Hf2ZrAlC4 (Pmmm)

The starting structure is that of HfZrC2 (P4/mmm), with half of the Zr replaced by Al in one ordered arrangement.

Method
r2SCAN: meta-GGA DFT, gave the structure
HSE06: hybrid DFT, relaxed for itself

Computing times, on virtual CPUs of a shared Intel Xeon server
Method | k-points | One run
r2SCAN | 13×9×6 | 2.1 min on 1 CPU
r2SCAN+SOC | 13×9×6 | 3.3 min on 2 CPUs
HSE06 | 11×7×5 | 2 min on 4 CPUs
One run is the wall time to compute the 8-atom cell from scratch, at fixed geometry with those k-points, plus any analysis of its bands, orbitals and charges, which differs between methods.

The formation energy's elemental references include diamond-cubic C. The resistivity is only the part that phonons cause in a perfect, ordered crystal, by the Boltzmann equation with harmonic phonons and no thermal expansion. In tests, half of 74 compounds measured 1.1 to 2 times r2SCAN's value, or 1.2 to 2.1 times PBEsol's, in part from their defects. A quarter measured more, carbides often several times as much, and a few about a third less than was computed. Spin-orbit coupling is left out, and can matter with Hf: in tests with Ta, W, Re, Ir and Pt, leaving it out put the resistivity 4 to 36% low. The mean over directions is the inverse of the mean conductivity, and is near a polycrystal's value. HSE06 tends to make a metal's bands too wide and its moments too large, so a GGA is often nearer to measurement.

Structure
data_Hf2ZrAlC4
_symmetry_space_group_name_H-M 'Pmmm'
_symmetry_Int_Tables_number 47
_cell_length_a 3.254
_cell_length_b 4.625
_cell_length_c 6.445
_cell_angle_alpha 90
_cell_angle_beta 90
_cell_angle_gamma 90
loop_
_atom_site_label
_atom_site_fract_x
_atom_site_fract_y
_atom_site_fract_z
C1 0 0.5 0.2427
C2 0.5 0 0
C3 0.5 0 0.5
Al1 0.5 0.5 0
Zr1 0.5 0.5 0.5
Hf1 0 0 0.2434

Properties
Method | Formation energy (eV/atom) | Volume per atom (Å³) | Resistivity from phonons at 300 K (mean over directions), in μΩ cm
r2SCAN | −0.618 | 12.13 | 28.8
HSE06 | −0.514 | 12.10 | n/a

It has no band gap in r2SCAN. It has none in HSE06 either.

Stability
At 0 K, r2SCAN finds no imaginary vibration in a supercell of 192 atoms.